Computed properties of LaCrN2 (P3121)

This crystal was derived from LaFeN2 (P3121) by replacing Fe by Cr.

How was it computed?
r2SCAN: meta-GGA DFT (VASP), gave the structure
PBEsol: plane-wave DFT (VASP), relaxed for itself
MACE-MPA-0: machine-learned potential, relaxed for itself

Computing times, on virtual CPUs of a shared Intel Xeon server
Method | k-points | One run
r2SCAN (VASP) | 7×7×5 | not given
PBEsol (VASP) | 7×7×5 | not given
OFR2 (VASP) | 7×7×5 | not given
MACE-MPA-0 | n/a | under 1 s on 1 CPU
PBEsol+DMFT (w2dynamics) | 8×8×6 | 11 min on 8 CPUs
One run is the wall time to compute the 12-atom cell from scratch, at fixed geometry with those k-points, plus any analysis of its bands, orbitals and charges, which differs between methods. DMFT's k-points and times are for primitive cells, which can have fewer atoms, and one run covers its bands and all the iterations of its loop.

The properties listed below are for a state with no moment on Cr. The density of states is a broadened average over interpolated bands, and can be 20% or more from the value at the Fermi level itself.

Where are the atoms?
Trigonal, P3121 (No. 152), with a = 5.567 Å, c = 6.460 Å
N 6c (0.6951, 0.1412, 0.028)
Cr 3b (0, 0.4109, 0.167)
La 3a (0.3467, 0, 1/3)

What is known of its stability?
At 0 K, MACE-MPA-0 finds no imaginary vibration at the zone centre.

What does the calculation predict?
Property | Method and value
Formation energy (eV/atom) | r2SCAN gives −1.094, PBEsol gives −1.142, MACE-MPA-0 gives −1.068
Volume per atom (Å³) | r2SCAN gives 14.45, PBEsol gives 14.01, MACE-MPA-0 gives 14.39
Bulk modulus (GPa) | MACE-MPA-0 gives 141
Density of states within 0.4 eV of E_F (states/eV per atom) | r2SCAN gives 0.61, PBEsol gives 0.63

It has no band gap in r2SCAN, and the states at the Fermi level are mainly Cr d. Dynamical mean-field theory (PBEsol+DMFT in w2dynamics; U = 5.7 eV and J = 0.7 eV on Cr d; a static U of 6 eV on N p; no 4f states) describes the paramagnet at 600 K. Such results depend on U and J, and some true Mott insulators stay metals. The paramagnet is a Fermi liquid. It has a mass enhancement of 1.5 and no large unscreened d moment.